Relaxed structures: GaTe

In GaTe, one Te atom in 16 was replaced by Mn, In or Sn. All runs used one cell of 32 atoms, in which the atoms and the lattice relaxed.

GaTe (P63/mmc), relaxed in BEEF-vdW (VASP):
{"group": "P6_3/mmc", "cell": {"a": 4.17, "c": 18.068}, "sites": [["Ga", "4f", "1/3", "2/3", 0.681], ["Te", "4f", "1/3", "2/3", 0.1103]]}

Mn substituting for Te in GaTe (P63/mmc), 1 in 16, spin-polarized, relaxed in r2SCAN+D3(BJ) (our DFT code):
{"group": "P3m1", "cell": {"a": 8.101, "c": 16.458}, "sites": [["Ga", "1a", 0, 0, 0.1783], ["Ga", "1a", 0, 0, 0.3246], ["Ga", "1c", "2/3", "1/3", 0.671], ["Ga", "1c", "2/3", "1/3", 0.8172], ["Ga", "3d", 0.0027, 0.5014, 0.1853], ["Ga", "3d", 0.1449, 0.2898, 0.6666], ["Ga", "3d", 0.1608, 0.3215, 0.8151], ["Ga", "3d", 0.5008, 0.0017, 0.3332], ["Mn", "1a", 0, 0, 0.5671], ["Te", "1a", 0, 0, 0.9017], ["Te", "1c", "2/3", "1/3", 0.1103], ["Te", "1c", "2/3", "1/3", 0.409], ["Te", "3d", 0.0033, 0.5017, 0.8899], ["Te", "3d", 0.004, 0.502, 0.6016], ["Te", "3d", 0.1622, 0.3245, 0.409], ["Te", "3d", 0.1686, 0.3372, 0.1061]]}

Mn substituting for Te in GaTe (P63/mmc), 1 in 16, spin-polarized, relaxed in rVV10 (our DFT code):
{"group": "P3m1", "cell": {"a": 8.281, "c": 16.45}, "sites": [["Ga", "1a", 0, 0, 0.175], ["Ga", "1a", 0, 0, 0.3245], ["Ga", "1c", "2/3", "1/3", 0.6704], ["Ga", "1c", "2/3", "1/3", 0.8199], ["Ga", "3d", 0.003, 0.5015, 0.1828], ["Ga", "3d", 0.1421, 0.2842, 0.665], ["Ga", "3d", 0.1607, 0.3214, 0.8172], ["Ga", "3d", 0.5008, 0.0016, 0.3343], ["Mn", "1a", 0, 0, 0.565], ["Te", "1a", 0, 0, 0.9063], ["Te", "1c", "2/3", "1/3", 0.1062], ["Te", "1c", "2/3", "1/3", 0.4115], ["Te", "3d", 0.0036, 0.5018, 0.8939], ["Te", "3d", 0.0043, 0.5022, 0.6003], ["Te", "3d", 0.1615, 0.323, 0.4122], ["Te", "3d", 0.1688, 0.3376, 0.1015]]}

Mn substituting for Te in GaTe (P63/mmc), 1 in 16, spin-polarized, relaxed in BEEF-vdW (VASP):
{"group": "P3m1", "cell": {"a": 8.311, "c": 17.37}, "sites": [["Ga", "1a", 0, 0, 0.1837], ["Ga", "1a", 0, 0, 0.3265], ["Ga", "1c", "2/3", "1/3", 0.6702], ["Ga", "1c", "2/3", "1/3", 0.813], ["Ga", "3d", 0.0019, 0.5009, 0.1877], ["Ga", "3d", 0.1511, 0.3022, 0.668], ["Ga", "3d", 0.1629, 0.3258, 0.8129], ["Ga", "3d", 0.5004, 0.0009, 0.3316], ["Mn", "1a", 0, 0, 0.5828], ["Te", "1a", 0, 0, 0.8935], ["Te", "1c", "2/3", "1/3", 0.1152], ["Te", "1c", "2/3", "1/3", 0.4047], ["Te", "3d", 0.0013, 0.5006, 0.8852], ["Te", "3d", 0.0019, 0.5009, 0.6008], ["Te", "3d", 0.1638, 0.3277, 0.4049], ["Te", "3d", 0.1677, 0.3355, 0.1123]]}

In substituting for Te in GaTe (P63/mmc), 1 in 16, relaxed in r2SCAN+D3(BJ) (our DFT code):
{"group": "P3m1", "cell": {"a": 8.183, "c": 16.777}, "sites": [["Ga", "1a", 0, 0, 0.1778], ["Ga", "1a", 0, 0, 0.3221], ["Ga", "1c", "2/3", "1/3", 0.6754], ["Ga", "1c", "2/3", "1/3", 0.8206], ["Ga", "3d", 0.0008, 0.5004, 0.3245], ["Ga", "3d", 0.0013, 0.5006, 0.1797], ["Ga", "3d", 0.1696, 0.3393, 0.819], ["Ga", "3d", 0.1741, 0.3482, 0.6735], ["In", "1a", 0, 0, 0.6256], ["Te", "1a", 0, 0, 0.8901], ["Te", "1c", "2/3", "1/3", 0.1065], ["Te", "1c", "2/3", "1/3", 0.3975], ["Te", "3d", 0.1652, 0.3303, 0.3987], ["Te", "3d", 0.1671, 0.3341, 0.1047], ["Te", "3d", 0.5005, 0.0009, 0.599], ["Te", "3d", 0.5007, 0.0015, 0.8956]]}

In substituting for Te in GaTe (P63/mmc), 1 in 16, relaxed in rVV10 (our DFT code):
{"group": "P3m1", "cell": {"a": 8.356, "c": 16.665}, "sites": [["Ga", "1a", 0, 0, 0.1754], ["Ga", "1a", 0, 0, 0.3237], ["Ga", "1c", "2/3", "1/3", 0.6741], ["Ga", "1c", "2/3", "1/3", 0.8232], ["Ga", "3d", 0.0003, 0.5001, 0.328], ["Ga", "3d", 0.0014, 0.5007, 0.1786], ["Ga", "3d", 0.1658, 0.3315, 0.8218], ["Ga", "3d", 0.1658, 0.3316, 0.6711], ["In", "1a", 0, 0, 0.5929], ["Te", "1a", 0, 0, 0.9001], ["Te", "1c", "2/3", "1/3", 0.1031], ["Te", "1c", "2/3", "1/3", 0.4031], ["Te", "3d", 0.0003, 0.5001, 0.5976], ["Te", "3d", 0.1641, 0.3283, 0.4045], ["Te", "3d", 0.1674, 0.3348, 0.1009], ["Te", "3d", 0.5003, 0.0006, 0.8991]]}

In substituting for Te in GaTe (P63/mmc), 1 in 16, relaxed in BEEF-vdW (VASP):
{"group": "P3m1", "cell": {"a": 8.395, "c": 17.73}, "sites": [["Ga", "1a", 0, 0, 0.1817], ["Ga", "1a", 0, 0, 0.3221], ["Ga", "1c", "2/3", "1/3", 0.6765], ["Ga", "1c", "2/3", "1/3", 0.818], ["Ga", "3d", 0.0001, 0.5001, 0.3234], ["Ga", "3d", 0.0008, 0.5004, 0.1826], ["Ga", "3d", 0.1695, 0.339, 0.8162], ["Ga", "3d", 0.174, 0.3481, 0.6742], ["In", "1a", 0, 0, 0.6266], ["Te", "1a", 0, 0, 0.8848], ["Te", "1c", "2/3", "1/3", 0.1119], ["Te", "1c", "2/3", "1/3", 0.3943], ["Te", "3d", 0.1658, 0.3317, 0.3948], ["Te", "3d", 0.1669, 0.3337, 0.1109], ["Te", "3d", 0.5004, 0.0009, 0.6023], ["Te", "3d", 0.5008, 0.0015, 0.8902]]}

In substituting for Te in GaTe (P63/mmc), 1 in 16, relaxed in HSE06+D3(BJ) (our DFT code):
{"group": "P3m1", "cell": {"a": 8.09, "c": 16.157}, "sites": [["Ga", "1a", 0, 0, 0.1747], ["Ga", "1a", 0, 0, 0.3238], ["Ga", "1c", "2/3", "1/3", 0.6727], ["Ga", "1c", "2/3", "1/3", 0.8227], ["Ga", "3d", 0.0014, 0.5007, 0.3291], ["Ga", "3d", 0.0022, 0.5011, 0.1789], ["Ga", "3d", 0.1668, 0.3336, 0.8207], ["Ga", "3d", 0.1683, 0.3366, 0.67], ["In", "1a", 0, 0, 0.6012], ["Te", "1a", 0, 0, 0.8987], ["Te", "1c", "2/3", "1/3", 0.1031], ["Te", "1c", "2/3", "1/3", 0.4042], ["Te", "3d", 0.0001, 0.5001, 0.8993], ["Te", "3d", 0.0007, 0.5004, 0.5957], ["Te", "3d", 0.1637, 0.3275, 0.4061], ["Te", "3d", 0.1677, 0.3354, 0.1]]}

Sn substituting for Te in GaTe (P63/mmc), 1 in 16, relaxed in r2SCAN+D3(BJ) (our DFT code):
{"group": "P3m1", "cell": {"a": 8.212, "c": 16.642}, "sites": [["Ga", "1a", 0, 0, 0.1778], ["Ga", "1a", 0, 0, 0.3233], ["Ga", "1c", "2/3", "1/3", 0.6741], ["Ga", "1c", "2/3", "1/3", 0.8203], ["Ga", "3d", 0.0004, 0.5002, 0.326], ["Ga", "3d", 0.001, 0.5005, 0.1799], ["Ga", "3d", 0.1669, 0.3337, 0.8185], ["Ga", "3d", 0.1696, 0.3393, 0.6709], ["Sn", "1a", 0, 0, 0.622], ["Te", "1a", 0, 0, 0.8935], ["Te", "1c", "2/3", "1/3", 0.1061], ["Te", "1c", "2/3", "1/3", 0.3994], ["Te", "3d", 0.0005, 0.5003, 0.6004], ["Te", "3d", 0.1651, 0.3302, 0.4001], ["Te", "3d", 0.1672, 0.3344, 0.1047], ["Te", "3d", 0.5002, 0.0004, 0.894]]}

Sn substituting for Te in GaTe (P63/mmc), 1 in 16, relaxed in rVV10 (our DFT code):
{"group": "P3m1", "cell": {"a": 8.391, "c": 16.587}, "sites": [["Ga", "1a", 0, 0, 0.1755], ["Ga", "1a", 0, 0, 0.3246], ["Ga", "1c", "2/3", "1/3", 0.6734], ["Ga", "1c", "2/3", "1/3", 0.8233], ["Ga", "3d", 0.0001, 0.5001, 0.3279], ["Ga", "3d", 0.0009, 0.5004, 0.1779], ["Ga", "3d", 0.1651, 0.3301, 0.669], ["Ga", "3d", 0.1657, 0.3314, 0.8209], ["Sn", "1a", 0, 0, 0.6053], ["Te", "1a", 0, 0, 0.8992], ["Te", "1c", "2/3", "1/3", 0.1019], ["Te", "1c", "2/3", "1/3", 0.4033], ["Te", "3d", 0, 0.5, 0.8983], ["Te", "3d", 0.0012, 0.5006, 0.5991], ["Te", "3d", 0.1647, 0.3295, 0.4041], ["Te", "3d", 0.1672, 0.3345, 0.1007]]}

Sn substituting for Te in GaTe (P63/mmc), 1 in 16, relaxed in BEEF-vdW (VASP):
{"group": "P3m1", "cell": {"a": 8.415, "c": 17.427}, "sites": [["Ga", "1a", 0, 0, 0.1807], ["Ga", "1a", 0, 0, 0.3236], ["Ga", "1c", "2/3", "1/3", 0.6749], ["Ga", "1c", "2/3", "1/3", 0.8184], ["Ga", "3d", 0.0008, 0.5004, 0.1817], ["Ga", "3d", 0.1668, 0.3336, 0.8168], ["Ga", "3d", 0.1694, 0.3387, 0.6714], ["Ga", "3d", 0.5, 0, 0.325], ["Sn", "1a", 0, 0, 0.623], ["Te", "1a", 0, 0, 0.8898], ["Te", "1c", "2/3", "1/3", 0.1099], ["Te", "1c", "2/3", "1/3", 0.3968], ["Te", "3d", 0.0005, 0.5003, 0.6026], ["Te", "3d", 0.1657, 0.3314, 0.3973], ["Te", "3d", 0.1669, 0.3338, 0.1091], ["Te", "3d", 0.5004, 0.0007, 0.8903]]}

Sn substituting for Te in GaTe (P63/mmc), 1 in 16, relaxed in HSE06+D3(BJ) (our DFT code):
{"group": "P3m1", "cell": {"a": 8.131, "c": 16.106}, "sites": [["Ga", "1a", 0, 0, 0.1743], ["Ga", "1a", 0, 0, 0.3242], ["Ga", "1c", "2/3", "1/3", 0.672], ["Ga", "1c", "2/3", "1/3", 0.8227], ["Ga", "3d", 0.001, 0.5005, 0.3286], ["Ga", "3d", 0.0015, 0.5007, 0.1779], ["Ga", "3d", 0.1667, 0.3334, 0.8208], ["Ga", "3d", 0.1695, 0.339, 0.6688], ["Sn", "1a", 0, 0, 0.6149], ["Te", "1a", 0, 0, 0.8986], ["Te", "1c", "2/3", "1/3", 0.1018], ["Te", "1c", "2/3", "1/3", 0.4039], ["Te", "3d", 0.0007, 0.5004, 0.5963], ["Te", "3d", 0.1642, 0.3283, 0.4051], ["Te", "3d", 0.1676, 0.3352, 0.0996], ["Te", "3d", 0.5, 0, 0.8988]]}
